Relaxed structures: Nb2Co2Al

In Nb2Co2Al, a fraction x of the Co atoms was replaced by Ru. Every composition used one cell of 10 atoms with 4 of these sites, and the atoms and the lattice relaxed.

Nb4Co3RuAl2 (C2), relaxed in PBEsol:
{"group": "C2", "cell": {"a": 8.257, "b": 5.084, "c": 7.928, "beta": 118.95}, "sites": [["Al", "4c", 0.0165, 0.0082, 0.755], ["Co", "2a", 0, 0.2471, 0], ["Co", "2b", 0, 0.27, 0.5], ["Co", "2b", 0, 0.7405, 0.5], ["Nb", "4c", 0.1995, 0.4997, 0.3637], ["Nb", "4c", 0.2053, 0.5109, 0.8346], ["Ru", "2a", 0, 0.7048, 0]]}

Nb4Co3RuAl2 (C2), relaxed in HSE06:
{"group": "C2", "cell": {"a": 8.22, "b": 5.097, "c": 7.978, "beta": 119.22}, "sites": [["Al", "4c", 0.0208, 0.0086, 0.7585], ["Co", "2a", 0, 0.2409, 0], ["Co", "2b", 0, 0.2676, 0.5], ["Co", "2b", 0, 0.7435, 0.5], ["Nb", "4c", 0.202, 0.502, 0.3662], ["Nb", "4c", 0.2074, 0.5129, 0.8329], ["Ru", "2a", 0, 0.7011, 0]]}

Nb2CoRuAl (C2/c), relaxed in PBEsol:
{"group": "C2/c", "cell": {"a": 8.281, "b": 5.175, "c": 8.101, "beta": 119.71}, "sites": [["Al", "4a", 0, 0, 0], ["Co", "4e", 0, 0.2425, 0.75], ["Nb", "8f", 0.2012, 0.4894, 0.0982], ["Ru", "4e", 0, 0.2902, 0.25]]}

Nb2CoRuAl (C2/c), relaxed in HSE06:
{"group": "C2/c", "cell": {"a": 8.302, "b": 5.195, "c": 8.086, "beta": 119.85}, "sites": [["Al", "4a", 0, 0, 0], ["Co", "4e", 0, 0.2341, 0.75], ["Nb", "8f", 0.2023, 0.488, 0.097], ["Ru", "4e", 0, 0.2939, 0.25]]}

Nb4CoRu3Al2 (C2), unstable to distortion according to a learned potential, relaxed in PBEsol:
{"group": "C2", "cell": {"a": 8.245, "b": 5.283, "c": 8.23, "beta": 119.68}, "sites": [["Al", "4c", 0.2388, 0.9924, 0.2535], ["Co", "2a", 0, 0.7556, 0], ["Nb", "4c", 0.1413, 0.5026, 0.3395], ["Nb", "4c", 0.1597, 0.9904, 0.8572], ["Ru", "2a", 0, 0.2796, 0], ["Ru", "2b", 0, 0.231, 0.5], ["Ru", "2b", 0, 0.7631, 0.5]]}

Nb4CoRu3Al2 (C2), unstable to distortion according to a learned potential, relaxed in HSE06:
{"group": "C2", "cell": {"a": 8.261, "b": 5.325, "c": 8.214, "beta": 120.09}, "sites": [["Al", "4c", 0.2392, 0.991, 0.2541], ["Co", "2a", 0, 0.7645, 0], ["Nb", "4c", 0.1401, 0.4993, 0.3398], ["Nb", "4c", 0.1578, 0.9867, 0.8561], ["Ru", "2a", 0, 0.2826, 0], ["Ru", "2b", 0, 0.2366, 0.5], ["Ru", "2b", 0, 0.7623, 0.5]]}
